Crystal record: Li4C2N3F3 (P-62m)

Li4C2N3F3 was built from Cu4C2N3F3 (P-62m; itself made from Li2CO3 by substitution) by replacing Cu by Li.

Quantum ESPRESSO relaxed the cell in PBE+D3(BJ), with GBRV 1.5 ultrasoft PBE pseudopotentials, cutoffs of 50 Ry for the orbitals and 400 Ry for the density, and Gaussian smearing of 0.1 eV.

Computing times, on virtual CPUs of a shared server
Method | k-points | One run
PBE+D3(BJ) (Quantum ESPRESSO) | 7×7×4 | 58 s on 4 CPUs
r2SCAN+D4 (VASP) | 7×7×4 | not given
One run is the wall time to compute the 12-atom cell from scratch, at fixed geometry with those k-points, plus any analysis of its bands, orbitals and charges, which differs between methods.

The cell's proportions changed by 45% as it relaxed. A machine-learned potential finds that this structure, once disturbed, distorts and gains at least 273 meV per atom. The density of states is a broadened average over interpolated bands, and can be 20% or more from the value at the Fermi level itself. The orbitals' densities at the program's own Fermi level add up to more than the PBE+D3(BJ) density of states. Two such values in three are over 10% too low, and some by half. The formation energy's elemental references include diamond-cubic C.

The crystal is hexagonal (P-62m). Its primitive cell in extended XYZ format, in Å:
12
Lattice="4.8214 0 0 -2.4107 4.1754 0 0 0 5.9603" pbc="T T T"
C 0 0 2.98
C 0 0 0
N -0.675 1.169 0
N 1.736 3.006 0
N 1.35 0 0
F -1.732 3.001 2.98
F 0.678 1.175 2.98
F 3.465 0 2.98
Li 2.411 1.392 1.032
Li 0 2.784 1.032
Li 2.411 1.392 4.929
Li 0 2.784 4.929

Formation energy (eV/atom): PBE+D3(BJ) gives −0.436
Volume per atom (Å³): PBE+D3(BJ) gives 10.00
Density of states within 0.4 eV of E_F (states/eV per atom): PBE+D3(BJ) gives 0.38

It has no band gap in PBE+D3(BJ), and the states at the Fermi level are mainly C p and N p. Local-orbital vdW-DF2 in the program SIESTA has no result, as it relaxes the crystal to another structure.